Monoclinic MgCdZn2TeSe3 from first principles

MgCdZn2TeSe3 was derived from MgCdZn2Te4 (I-42m) by replacing 75% of the Te by Se in an ordered pattern.

How was it computed?
Our DFT code relaxed the cell in r2SCAN, with our DFT code's soft PAW datasets, plane waves to 500 eV, Gaussian smearing of 0.02 eV. That geometry also served for the hybrid HSE06 (VASP). A copy was also relaxed with PBEsol (our DFT code).

Computing times, on virtual CPUs of a shared AMD EPYC server
Method | k-points | One run
r2SCAN (our DFT code) | 6×6×6 | 3.1 min on 1 CPU
PBEsol (our DFT code) | 6×6×6 | 1.9 min on 1 CPU
MGGAC (VASP) | 6×6×6 | not given
HSE06 (VASP) | 3×3×3 | not given
One run is the wall time to compute the 8-atom cell from scratch, at fixed geometry with those k-points, plus any analysis of its bands, orbitals and charges, which differs between methods.

Spin-orbit coupling is left out of the properties listed below, though the crystal holds Te.

What does the calculation predict?
Property | r2SCAN | HSE06 | PBEsol
Band gap (eV) | 1.73 | 2.17 | 1.12
Formation energy (eV/atom) | −0.881 | n/a | −0.686
Volume per atom (Å³) | 26.54 | n/a | 26.06
Mean static permittivity | 9.3 | n/a | n/a
Harmonic-mean electron mass (m_e) | 0.142 | n/a | n/a

In r2SCAN the gap is direct; the valence edge is mainly Se p and Te p.

What is known of its stability?
At 0 K, r2SCAN finds no imaginary vibration at the zone centre. Its r2SCAN energy of mixing from MgCdZn2Te4 and MgCdZn2Se4 in the I-42m structure is +12 meV/atom.

Where are the atoms?
The crystal is monoclinic (Cm). Its primitive cell in extended XYZ format, in Å:
8
Lattice="-2.9763 2.9836 6.0161 2.9836 -2.9763 6.0161 2.9575 2.9575 -6.0125" pbc="T T T"
Mg 0.089 0.089 0.084
Zn 3.031 -0.08 2.961
Zn -0.08 3.031 2.961
Cd 2.895 2.895 0.047
Se 1.441 4.478 1.609
Se 4.478 1.441 1.609
Se 1.441 1.441 -1.632
Te 1.519 1.519 4.411